Computed properties of TaZr2Te6 (P-3m1)

This crystal was modelled from TaSn2Se6 (P-3m1; itself made from SnSe2 by substitution) by replacing Sn by Zr, then replacing Se by Te.

Method
r2SCAN+D3(BJ): meta-GGA DFT, gave the structure
HSE06+D3(BJ): hybrid DFT, relaxed for itself
rVV10: plane-wave DFT, relaxed for itself
HISS+SOC: hybrid DFT, at the r2SCAN+D3(BJ) geometry

Computing times, on virtual CPUs of a shared Intel Xeon server
Method | k-points | One run
r2SCAN+D3(BJ) | 9×9×2 | 2.9 min on 1 CPU
rVV10 | 9×9×2 | 2.6 min on 1 CPU
r2SCAN+rVV10 | 9×9×2 | 1.8 min on 1 CPU
HISS+SOC | 9×9×2 | 14 min on 16 CPUs
HSE06+D3(BJ) | 9×9×2 | 2.1 min on 8 CPUs
One run is the wall time to compute the 9-atom cell from scratch, at fixed geometry with those k-points, plus any analysis of its bands, orbitals and charges, which differs between methods.

HSE06+D3(BJ): In tests on layered crystals, this functional made a layer's own lattice about 1% too small, and put the layers about 3% too close. HSE06+D3(BJ) tends to make a metal's bands too wide and its moments too large, so a GGA is often nearer to measurement. HISS+SOC tends to make a metal's bands too wide and its moments too large, so a GGA is often nearer to measurement. HISS is a doubly range-separated hybrid on PBE, with exact exchange only at middle range. The density of states is a broadened average over interpolated bands, and can be 20% or more from the value at the Fermi level itself.

Structure
The crystal is trigonal (P-3m1). Its primitive cell in extended XYZ format, in Å:
9
Lattice="3.8835 0 0 -1.9417 3.3632 0 0 0 20.2518" pbc="T T T"
Te 1.942 1.121 4.91
Te 0 2.242 1.716
Te 1.942 1.121 11.714
Te 0 2.242 8.538
Te 1.942 1.121 18.535
Te 0 2.242 15.342
Zr 0 0 6.727
Zr 0 0 13.525
Ta 0 0 0

Properties
Method | Formation energy (eV/atom) | Volume per atom (Å³) | Density of states at E_F (states/eV per atom) | Highest phonon at Γ (cm⁻¹)
r2SCAN+D3(BJ) | −0.812 | 29.39 | 0.42 | 235
HSE06+D3(BJ) | −0.818 | 26.24 | 0.39 | n/a
rVV10 | −0.621 | 30.11 | 0.49 | 219
HISS+SOC | n/a | n/a | 0.33 | n/a

It has no band gap in r2SCAN+D3(BJ), and the states at the Fermi level are mainly Ta d, Te p and Zr d. It has none in HISS+SOC or HSE06+D3(BJ) either.

Stability
At 0 K, r2SCAN+D3(BJ) finds no imaginary vibration at the zone centre.